Relaxed structures: AuBi2

The outermost plane of Bi on both faces of a (111) film of AuBi2 was replaced by Ag, Sn or Sb. The film has 6 atoms in its cell. They relaxed, at the in-plane lattice that an earlier step gave it.

A (111) film of AuBi2, about 8 Å thick, relaxed in PBE (GPAW):
6
Lattice="5.0068 0 0 -2.5034 4.336 0 0 0 19.1315" pbc="T T F"
Bi 0 0 6.566
Au 2.503 1.445 7.469
Bi 0 2.891 8.459
Bi 2.503 1.445 10.673
Au 0 2.891 11.663
Bi 0 0 12.566

A (111) film of AuBi2, about 8 Å thick, relaxed in PBEsol (VASP):
6
Lattice="5.0068 0 0 -2.5034 4.336 0 0 0 19.1315" pbc="T T F"
Bi 0 0 6.725
Au 2.503 1.445 7.608
Bi 0 2.891 8.484
Bi 2.503 1.445 10.648
Au 0 2.891 11.523
Bi 0 0 12.406

A (111) film of AuBi2, about 8 Å thick, relaxed in RPBE (SIESTA):
6
Lattice="5.0068 0 0 -2.5034 4.336 0 0 0 19.1315" pbc="T T F"
Bi 0 0 6.39
Au 2.503 1.445 7.39
Bi 0 2.891 8.438
Bi 2.503 1.445 10.694
Au 0 2.891 11.742
Bi 0 0 12.742

A (111) film of AuBi2, about 8 Å thick, with Ag for the outermost Bi, relaxed in PBE (GPAW):
6
Lattice="5.0068 0 0 -2.5034 4.336 0 0 0 18.9894" pbc="T T F"
Ag 0 0 7.334
Au 2.503 1.445 7.757
Bi 0 2.891 8.169
Bi 2.503 1.445 10.82
Au 0 2.891 11.232
Ag 0 0 11.655

A (111) film of AuBi2, about 8 Å thick, with Ag for the outermost Bi, relaxed in RPBE (SIESTA):
6
Lattice="5.0068 0 0 -2.5034 4.336 0 0 0 18.9894" pbc="T T F"
Ag 0 0 7.116
Au 2.503 1.445 7.497
Bi 0 2.891 8.2
Bi 2.503 1.445 10.79
Au 0 2.891 11.492
Ag 0 0 11.873

A (111) film of AuBi2, about 8 Å thick, with Sn for the outermost Bi, relaxed in PBE (GPAW):
6
Lattice="5.0068 0 0 -2.5034 4.336 0 0 0 18.9894" pbc="T T F"
Sn 0 0 6.522
Au 2.503 1.445 7.48
Bi 0 2.891 8.34
Bi 2.503 1.445 10.649
Au 0 2.891 11.509
Sn 0 0 12.468

A (111) film of AuBi2, about 8 Å thick, with Sn for the outermost Bi, relaxed in PBEsol (VASP):
6
Lattice="5.0068 0 0 -2.5034 4.336 0 0 0 18.9894" pbc="T T F"
Sn 0 0 6.718
Au 2.503 1.445 7.606
Bi 0 2.891 8.379
Bi 2.503 1.445 10.611
Au 0 2.891 11.383
Sn 0 0 12.272

A (111) film of AuBi2, about 8 Å thick, with Sn for the outermost Bi, relaxed in RPBE (SIESTA):
6
Lattice="5.0068 0 0 -2.5034 4.336 0 0 0 18.9894" pbc="T T F"
Sn 0 0 6.36
Au 2.503 1.445 7.347
Bi 0 2.891 8.312
Bi 2.503 1.445 10.678
Au 0 2.891 11.642
Sn 0 0 12.629

A (111) film of AuBi2, about 8 Å thick, with Sb for the outermost Bi, relaxed in PBE (GPAW):
6
Lattice="5.0068 0 0 -2.5034 4.336 0 0 0 18.9894" pbc="T T F"
Sb 0 0 6.627
Au 2.503 1.445 7.392
Bi 0 2.891 8.374
Bi 2.503 1.445 10.615
Au 0 2.891 11.597
Sb 0 0 12.363

A (111) film of AuBi2, about 8 Å thick, with Sb for the outermost Bi, relaxed in PBEsol (VASP):
6
Lattice="5.0068 0 0 -2.5034 4.336 0 0 0 18.9894" pbc="T T F"
Sb 0 0 6.781
Au 2.503 1.445 7.561
Bi 0 2.891 8.392
Bi 2.503 1.445 10.597
Au 0 2.891 11.428
Sb 0 0 12.208

A (111) film of AuBi2, about 8 Å thick, with Sb for the outermost Bi, relaxed in RPBE (SIESTA):
6
Lattice="5.0068 0 0 -2.5034 4.336 0 0 0 18.9894" pbc="T T F"
Sb 0 0 6.446
Au 2.503 1.445 7.295
Bi 0 2.891 8.35
Bi 2.503 1.445 10.64
Au 0 2.891 11.695
Sb 0 0 12.544
